Computed properties of BaGaBi (P3m1)

BaGaBi was derived from BaGaSb (P3m1) by replacing Sb by Bi.

Method
The geometry is from r2SCAN (VASP, 520 eV cutoff) under symmetry constraints. Single-point runs followed with the hybrid HSE06 (VASP). Values from PBEsol (VASP) follow a separate relaxation.

Computing times, on virtual CPUs of a shared Intel Xeon server
Method | k-points | One run
r2SCAN (VASP) | 7×7×5 | not given
PBEsol (VASP) | 7×7×5 | not given
MS2 (GPAW) | 7×7×5 | 2.8 min on 2 CPUs
mTASK (VASP) | 7×7×5 | not given
HSE06 (VASP) | 4×4×3 | not given
HSE12s (VASP) | 4×4×3 | not given
One run is the wall time to compute the 3-atom cell from scratch, at fixed geometry with those k-points, plus any analysis of its bands, orbitals and charges, which differs between methods.

Spin-orbit coupling is left out of the properties listed below, though the crystal holds Bi. The thermal expansion is from quasi-harmonic theory to first order, for the perfect crystal. Against 74 measured crystals, r2SCAN's mean coefficient was typically 10% off, and one time in ten 30% or more. PBEsol's was no worse, at 9% and 21%. The phonons were computed in supercells, with k-meshes of their own. The learned potential's expansion is only a rough guide: typically 10% off PBEsol's, and at times a third or more.

Structure
data_BaGaBi
_symmetry_space_group_name_H-M 'P3m1'
_symmetry_Int_Tables_number 156
_cell_length_a 4.697
_cell_length_b 4.697
_cell_length_c 5.345
_cell_angle_alpha 90
_cell_angle_beta 90
_cell_angle_gamma 120
loop_
_atom_site_label
_atom_site_fract_x
_atom_site_fract_y
_atom_site_fract_z
Ga1 0.3333 0.6667 0.3573
Bi1 0.6667 0.3333 0.5644
Ba1 0 0 0.0051

Properties
Method | Band gap (eV) | Formation energy (eV/atom) | Volume per atom (Å³) | Mean linear thermal expansion coefficient at 300 K (10⁻⁶/K)
r2SCAN | 0.34 | −0.736 | 34.04 | 17.1
HSE06 | 0.43 | n/a | n/a | n/a
PBEsol | 0.25 | −0.640 | 32.55 | 16.7

In r2SCAN the gap is indirect; the valence edge is mainly Bi p and Ga s.

Stability
At 0 K, r2SCAN finds no imaginary vibration at the zone centre.